Cubic Ag3PSe4 from first principles

Ag3PSe4 was derived from Cu3PS4 (P-43m) by replacing Cu by Ag, then replacing S by Se.

Method
r2SCAN: meta-GGA DFT (VASP), gave the structure
PBEsol: plane-wave DFT (VASP), relaxed for itself
MACE-MPA-0: machine-learned potential, relaxed for itself
TASK: meta-GGA DFT (VASP), at the r2SCAN geometry

Computing times, on virtual CPUs of a shared AMD EPYC server
Method | k-points | One run
r2SCAN (VASP) | 7×7×7 | not given
r2SCAN (GPAW) | 7×7×7 | 7.2 min on 8 CPUs
PBEsol (VASP) | 7×7×7 | not given
TASK (VASP) | 7×7×7 | not given
HSE06 (VASP) | 6×6×6 | not given
MACE-MPA-0 | n/a | under 1 s on 1 CPU
One run is the wall time to compute the 8-atom cell from scratch, at fixed geometry with those k-points, plus any analysis of its bands, orbitals and charges, which differs between methods. HSE06 (VASP) takes its exact exchange from every second k-point along each axis.

The formation energy's elemental references include orthorhombic P. TASK is a meta-GGA for band gaps, whose exchange depends strongly on the kinetic energy density, with LDA correlation. The density of states is a broadened average over interpolated bands, and can be 20% or more from the value at the Fermi level itself.

Structure
{"space_group": "P-43m (No. 215)", "abc_angstrom": [5.864, 5.864, 5.864], "angles": [90, 90, 90], "sites": [["P", "1a", 0, 0, 0], ["Se", "4e", 0.2208, 0.2208, 0.2208], ["Ag", "3c", 0, 0.5, 0.5]]}

Properties
Property | r2SCAN | PBEsol | MACE-MPA-0 | TASK
Band gap (eV) | 0.00 | 0.00 | n/a | 0.15
Formation energy (eV/atom) | −0.098 | −0.016 | −0.091 | n/a
Volume per atom (Å³) | 25.21 | 24.34 | 26.01 | n/a
Bulk modulus (GPa) | n/a | n/a | 42 | n/a
Density of states at E_F (states/eV per atom) | 0.12 | 0.20 | n/a | n/a

It has no band gap in r2SCAN, and the states at the Fermi level are mainly Se p and Ag d.

Stability
At 0 K, MACE-MPA-0 finds no imaginary vibration in a supercell of 64 atoms.